Cu2SSe (P4mm)

Cu2SSe was derived from Fe2SSe (P4mm; itself made from FeSe by substitution) by replacing Fe by Cu.

Method
rev-vdW-DF2: plane-wave DFT (VASP), gave the structure
LDA: plane-wave DFT (GPAW), relaxed for itself

Computing times, on virtual CPUs of a shared server
Method | k-points | One run
rev-vdW-DF2 (VASP) | 10×10×7 | not given
LDA (GPAW) | 10×10×7 | 72 s on 2 CPUs
r2SCAN (GPAW) | 10×10×7 | 3 min on 2 CPUs
One run is the wall time to compute the 4-atom cell from scratch, at fixed geometry with those k-points, plus any analysis of its bands, orbitals and charges, which differs between methods.

A machine-learned potential finds that this structure, once disturbed, distorts and gains at least 24 meV per atom. The density of states is a broadened average over interpolated bands, and can be 20% or more from the value at the Fermi level itself. The formation energy's elemental references include the S8 molecule. The Fermi velocity is from interpolated bands, which at times puts it 10 to 20% too low.

Structure
The crystal is tetragonal (P4mm). Its primitive cell in POSCAR format:
Cu2SSe
1.0
3.7198 0 0
0 3.7198 0
0 0 5.1644
S Cu Se
1 2 1
Direct
0.5 0.5 0.2745
0.5 0 0.0107
0 0.5 0.0107
0 0 0.7041

Stability
At 0 K, local-orbital LDA in the program SIESTA finds no imaginary vibration at the zone centre.

Properties
Property | rev-vdW-DF2 | LDA
Formation energy (eV/atom) | −0.116 | −0.129
Volume per atom (Å³) | 17.86 | 16.60
Bulk modulus (GPa) | 37 | n/a
Density of states at E_F (states/eV per atom) | 0.74 | 0.66
Shear modulus (GPa) | 13 | n/a
Mean Fermi velocity (10⁵ m/s) | 4.0 | 4.5

It has no band gap in rev-vdW-DF2, and the states at the Fermi level are mainly Cu d, Se p and S p.